Relaxed structures: Ni2AuIn

Biaxial strain was applied to Ni2AuIn in the (100) plane. Positive strain is tensile. The atoms and the rest of the lattice relaxed, so that the only stress is the imposed one.

Ni2AuIn (P4/mmm), relaxed in PBEsol (VASP):
{"group": "P4/mmm", "cell": {"a": 3.985, "c": 3.563}, "sites": [["Au", "1a", 0, 0, 0], ["In", "1c", 0.5, 0.5, 0], ["Ni", "2e", 0, 0.5, 0.5]]}

Ni2AuIn (P4/mmm), -0.75% biaxial strain in the (100) plane, relaxed in r2SCAN (VASP):
{"group": "Pmmm", "cell": {"a": 3.558, "b": 3.979, "c": 4.041}, "sites": [["Au", "1a", 0, 0, 0], ["In", "1g", 0, 0.5, 0.5], ["Ni", "1d", 0.5, 0, 0.5], ["Ni", "1f", 0.5, 0.5, 0]]}

Ni2AuIn (P4/mmm), -0.75% biaxial strain in the (100) plane, relaxed in PBEsol (VASP):
{"group": "Pmmm", "cell": {"a": 3.536, "b": 3.955, "c": 4.017}, "sites": [["Au", "1a", 0, 0, 0], ["In", "1g", 0, 0.5, 0.5], ["Ni", "1d", 0.5, 0, 0.5], ["Ni", "1f", 0.5, 0.5, 0]]}

Ni2AuIn (P4/mmm), +0.75% biaxial strain in the (100) plane, relaxed in r2SCAN (VASP):
{"group": "Pmmm", "cell": {"a": 3.612, "b": 3.977, "c": 4.039}, "sites": [["Au", "1a", 0, 0, 0], ["In", "1g", 0, 0.5, 0.5], ["Ni", "1d", 0.5, 0, 0.5], ["Ni", "1f", 0.5, 0.5, 0]]}

Ni2AuIn (P4/mmm), +0.75% biaxial strain in the (100) plane, relaxed in PBEsol (VASP):
{"group": "Pmmm", "cell": {"a": 3.59, "b": 3.953, "c": 4.015}, "sites": [["Au", "1a", 0, 0, 0], ["In", "1g", 0, 0.5, 0.5], ["Ni", "1d", 0.5, 0, 0.5], ["Ni", "1f", 0.5, 0.5, 0]]}

Ni2AuIn (P4/mmm), +1.5% biaxial strain in the (100) plane, relaxed in r2SCAN (VASP):
{"group": "Pmmm", "cell": {"a": 3.639, "b": 3.944, "c": 4.069}, "sites": [["Au", "1a", 0, 0, 0], ["In", "1g", 0, 0.5, 0.5], ["Ni", "1d", 0.5, 0, 0.5], ["Ni", "1f", 0.5, 0.5, 0]]}

Ni2AuIn (P4/mmm), +1.5% biaxial strain in the (100) plane, relaxed in PBEsol (VASP):
{"group": "Pmmm", "cell": {"a": 3.617, "b": 3.921, "c": 4.045}, "sites": [["Au", "1a", 0, 0, 0], ["In", "1g", 0, 0.5, 0.5], ["Ni", "1d", 0.5, 0, 0.5], ["Ni", "1f", 0.5, 0.5, 0]]}

Ni2AuIn (P4/mmm), +1.5% biaxial strain in the (100) plane, other dimensions held, relaxed in r2SCAN (VASP):
{"group": "Pmmm", "cell": {"a": 3.639, "b": 4.009, "c": 4.069}, "sites": [["Au", "1a", 0, 0, 0], ["In", "1g", 0, 0.5, 0.5], ["Ni", "1d", 0.5, 0, 0.5], ["Ni", "1f", 0.5, 0.5, 0]]}

Ni2AuIn (P4/mmm), +1.5% biaxial strain in the (100) plane, other dimensions held, relaxed in PBEsol (VASP):
{"group": "Pmmm", "cell": {"a": 3.617, "b": 3.985, "c": 4.045}, "sites": [["Au", "1a", 0, 0, 0], ["In", "1g", 0, 0.5, 0.5], ["Ni", "1d", 0.5, 0, 0.5], ["Ni", "1f", 0.5, 0.5, 0]]}
